Crystal record: Ba3V2Si4O14 (C2)

The starting structure is that of Ba3Fe2Ge4O14 (C2), with Fe replaced by V, and Ge replaced by Si.

VASP relaxed the atoms and the lattice in PBE+U, with PBE PAW potentials (O, Si, V_pv, Ba_sv_GW), a 520 eV cutoff, Gaussian smearing of 0.05 eV, U = 3.25 eV on V d and 3×3×4 k-points along the computed cell's own vectors. r2SCAN was run once at that geometry, with no U, from the same starting spins. The spins are collinear and spin–orbit coupling is left out, so no moment has an orbital part. An atom's moment is the part within a sphere round it, so the atoms' moments needn't add up to the cell's. In a test, such moments on V to Ni lay typically 0.2 to 0.4 μB from measured ordered moments. In a test, a search of spin orders like the one below ended with antiparallel spins for three in four known antiferromagnets, and with parallel ones for seven in eight ferromagnets.

Computing times, on virtual CPUs of a shared Intel Xeon server
Method | k-points | Work | Runs | Total CPU time
PBE+U (VASP) | 3×3×4 | 1 cell of 23 atoms, relaxed | 4 | 1.7 h
r2SCAN (VASP) | 3×3×4 | 1 cell of 23 atoms, fixed geometry | 1 | 91 min
A total includes any relaxation, mostly from another method's geometry, and further runs for band edges, spin states, other properties or references, whose cells and meshes can differ.

The PBE+U formation energy is against the pure elements, each relaxed by the same method but with no U on V. It includes the fitted corrections of Wang et al. (2021) that the Materials Project uses: −0.687 eV for each O and −1.700 eV for each V. In a test on known compounds, such values lay typically 0.05 eV per atom from measured enthalpies, and over 0.18 in one case of ten. It doesn't show whether the crystal is stable against other compounds.

The crystal is monoclinic (C2). Its 23-atom cell in fractional coordinates:
a, b, c = 8.424, 8.424, 5.366 Å; α, β, γ = 91.57°, 91.57°, 57.21°
O 0.103 0.7556 0.7848
O 0.7636 0.1174 0.8073
O 0.0828 0.0981 0.6686
O 0.9019 0.9172 0.3314
O 0.8826 0.2364 0.1927
O 0.2444 0.897 0.2152
O 0.6782 0.6708 0.2083
O 0.3292 0.3218 0.7917
O 0.1454 0.541 0.3851
O 0.5185 0.2943 0.3651
O 0.2805 0.178 0.3624
O 0.822 0.7195 0.6376
O 0.7057 0.4815 0.6349
O 0.459 0.8546 0.6149
Si 0.253 0.0049 0.4652
Si 0.9951 0.747 0.5348
Si 0.6668 0.6726 0.5064
Si 0.3274 0.3332 0.4936
V 0.9997 0.0003 0
V 0.7959 0.2041 0.5
Ba 0.4631 0.5369 0
Ba 0.5834 0.0011 0.0203
Ba 0.9989 0.4166 0.9797

Spin moments in μB, in the same order of atoms:
PBE+U: 0.00 −0.10 0.00 0.00 −0.10 0.00 0.00 0.00 0.00 0.00 0.00 0.00 0.00 0.00 0.00 0.00 0.00 0.00 2.00 1.95 0.00 0.00 0.00
r2SCAN: 0.00 −0.05 0.00 0.00 −0.05 0.00 0.00 0.00 0.00 0.00 0.00 0.00 0.00 0.00 0.00 0.00 0.00 0.00 1.94 1.83 0.00 0.00 0.00

Net spin moment of the 23-atom cell: PBE+U gives 4.00 μB, r2SCAN gives 4.00 μB
Formation energy: PBE+U gives −3.178 eV/atom
Volume: PBE+U gives 13.91 Å³ per atom

In PBE+U the state given has parallel spins, and a gap at the computed k-points. Its spins started with sizes of 3 μB on V. The crystal was first relaxed from a start with parallel spins, and one other pattern of signs was then tried at that geometry. The first state is the one given. The other had antiparallel spins that cancel, and lay 50 meV per atom of V above it. An order that wasn't tried may lie lower. The relaxation kept the symmetry of the atoms and their starting spins. Any distortions of under 0.02 Å were then averaged out.